Computed properties of RbKN2F (C2/m)

This crystal was built from K2N2F (C2/m) by replacing 50% of the K by Rb in an ordered pattern.

Structure relaxed by r2SCAN in our DFT code. Relaxed separately: the hybrid HSE06 (our DFT code), PBEsol (our DFT code) and the machine-learned potential PET-MAD-S 1.6.

Computing times, on virtual CPUs of a shared AMD EPYC server
Method | k-points | One run
r2SCAN (our DFT code) | 9×5×9 | 1.8 min on 1 CPU
PBEsol (our DFT code) | 9×5×9 | 58 s on 1 CPU
r2SCAN (our DFT code, second run) | 9×5×9 | 73 s on 1 CPU
HSE06 (our DFT code) | 9×5×9 | 71 s on 8 CPUs
PET-MAD-S 1.6 | n/a | under 1 s on 1 CPU
One run is the wall time to compute the 10-atom cell from scratch, at fixed geometry with those k-points, plus any analysis of its bands, orbitals and charges, which differs between methods.

HSE06 tends to make a metal's bands too wide and its moments too large, so a GGA is often nearer to measurement. The density of states is a broadened average over interpolated bands, and can be 20% or more from the value at the Fermi level itself.

Formation energy (eV/atom): r2SCAN gives −1.237, HSE06 gives −1.043, PBEsol gives −1.151, PET-MAD-S 1.6 gives −1.279
Volume per atom (Å³): r2SCAN gives 19.94, HSE06 gives 20.57, PBEsol gives 19.59, PET-MAD-S 1.6 gives 19.89
Bulk modulus (GPa): PBEsol gives 24, PET-MAD-S 1.6 gives 24
Density of states within 0.4 eV of E_F (states/eV per atom): r2SCAN gives 0.40, HSE06 gives 0.34, PBEsol gives 0.39
Shear modulus (GPa): PBEsol gives 13, PET-MAD-S 1.6 gives 11
Debye temperature from elasticity (K): PBEsol gives 255, PET-MAD-S 1.6 gives 246

It has no band gap in r2SCAN, and the states at the Fermi level are mainly N p. It has none in HSE06 either. Local-orbital LDA in the program CP2K disagrees on the volume per atom, giving 18.07 Å³.

At 0 K, r2SCAN finds no imaginary vibration at the zone centre. Its r2SCAN energy of mixing from K2N2F and Rb2N2F in the C2/m structure is +6 meV/atom.

The crystal is monoclinic, C2/m (No. 12), with a = 14.405 Å, b = 3.884 Å, c = 7.155 Å, β = 95.1°. Its sites are N 4i (0.7226, 0, 0.198), 4i (0.2300, 0, 0.662); F 2a (0, 0, 0), 2d (0, 1/2, 1/2); Rb 4i (0.3903, 0, 0.146); K 4i (0.1050, 0, 0.357).